Relaxed structures: Hf2TaSe4Te2

Sheets with different numbers of layers were taken from layered Hf2TaSe4Te2, stacked as in the bulk. Each sheet stands free in vacuum, and its atoms and in-plane lattice relaxed.

A sheet of Hf2TaSe4Te2 (C2/m), 1 layer, relaxed in r2SCAN+D3(BJ):
9
Lattice="9.8834 -0.001 0 -0.7043 3.6651 0 0 0 16.6779" pbc="T T F"
Te 5.349 1.028 6.449
Se 1.906 2.266 6.845
Se 8.299 3.495 6.792
Ta 3.298 0.634 8.339
Hf 6.131 3.078 8.317
Hf -0.239 1.854 8.361
Se 3.987 2.666 9.833
Se 7.477 1.437 9.886
Te 1.247 0.24 10.229

A sheet of Hf2TaSe4Te2 (C2/m), 1 layer, relaxed in rVV10:
9
Lattice="9.984 0.0046 0 -0.7094 3.6916 0 0 0 16.6779" pbc="T T F"
Te 5.408 1.039 6.417
Se 1.927 2.284 6.805
Se 8.38 3.524 6.758
Ta 3.332 0.64 8.339
Hf -0.237 1.868 8.348
Hf 6.193 3.104 8.33
Se 7.56 1.453 9.92
Se 4.028 2.688 9.873
Te 1.256 0.241 10.261

A sheet of Hf2TaSe4Te2 (C2/m), 2 layers, relaxed in r2SCAN+D3(BJ):
18
Lattice="9.8724 -0.0019 0 -0.7039 3.6628 0 0 0 23.2378" pbc="T T F"
Te 5.306 1.02 6.451
Se 1.878 2.26 6.821
Se 8.225 3.48 6.752
Ta 3.253 0.625 8.336
Hf -0.284 1.845 8.303
Hf 6.08 3.067 8.326
Se 3.937 2.656 9.838
Se 7.446 1.431 9.882
Te 1.179 0.226 10.168
Te 2.128 2.308 13.069
Se 5.732 1.102 13.356
Se 8.537 3.54 13.4
Hf 3.59 0.69 14.935
Ta 0.053 1.909 14.902
Hf 6.394 3.128 14.912
Se 1.428 0.275 16.417
Se 4.25 2.716 16.486
Te 7.873 1.513 16.787

A sheet of Hf2TaSe4Te2 (C2/m), 2 layers, relaxed in rVV10:
18
Lattice="9.9792 0.0004 0 -0.7106 3.6979 0 0 0 23.2378" pbc="T T F"
Te 5.388 1.035 6.419
Se 8.322 3.516 6.706
Se 1.922 2.287 6.775
Ta 3.31 0.636 8.332
Hf -0.267 1.866 8.274
Hf 6.164 3.102 8.337
Se 7.555 1.452 9.914
Se 4 2.686 9.875
Te 1.199 0.23 10.18
Te 2.144 2.329 13.057
Se 5.767 1.108 13.323
Se 8.611 3.572 13.363
Ta 0.032 1.923 14.905
Hf 6.447 3.156 14.901
Hf 3.609 0.694 14.964
Se 1.421 0.273 16.462
Se 4.29 2.742 16.532
Te 7.934 1.525 16.819
